Relaxed structures: AuCu3Sn4

In AuCu3Sn4, one Au atom in 4 was replaced by Li or Cd. All runs used one cell of 32 atoms, in which the atoms and the lattice relaxed.

Li substituting for Au in AuCu3Sn4 (C2/m), 1 in 4, relaxed in PBE:
{"group": "C2/m", "cell": {"a": 14.682, "b": 8.502, "c": 12.725, "beta": 125.14}, "sites": [["Au", "2d", 0, 0.5, 0.5], ["Au", "4g", 0, 0.2494, 0], ["Cu", "4f", 0.25, 0.25, 0.5], ["Cu", "4i", 0.1212, 0, 0.7492], ["Cu", "4i", 0.1253, 0.5, 0.7562], ["Cu", "4i", 0.249, 0, 0.9988], ["Cu", "8j", 0.1251, 0.2483, 0.2559], ["Li", "2c", 0, 0, 0.5], ["Sn", "4i", 0.106, 0, 0.3752], ["Sn", "4i", 0.1067, 0.5, 0.3717], ["Sn", "4i", 0.1542, 0.5, 0.1338], ["Sn", "4i", 0.1558, 0, 0.1389], ["Sn", "8j", 0.1076, 0.2495, 0.8725], ["Sn", "8j", 0.1518, 0.2464, 0.6319]]}

Cd substituting for Au in AuCu3Sn4 (C2/m), 1 in 4, relaxed in PBE:
{"group": "C2/m", "cell": {"a": 14.761, "b": 8.587, "c": 12.783, "beta": 125.16}, "sites": [["Au", "2d", 0, 0.5, 0.5], ["Au", "4g", 0, 0.2523, 0], ["Cd", "2c", 0, 0, 0.5], ["Cu", "4f", 0.25, 0.25, 0.5], ["Cu", "4i", 0.1236, 0, 0.7552], ["Cu", "4i", 0.1256, 0.5, 0.7577], ["Cu", "4i", 0.2494, 0, 0.9986], ["Cu", "8j", 0.1229, 0.2522, 0.2545], ["Sn", "4i", 0.1078, 0.5, 0.3739], ["Sn", "4i", 0.1107, 0, 0.3688], ["Sn", "4i", 0.1518, 0, 0.1314], ["Sn", "4i", 0.1539, 0.5, 0.1338], ["Sn", "8j", 0.1084, 0.2508, 0.8736], ["Sn", "8j", 0.158, 0.2576, 0.6387]]}
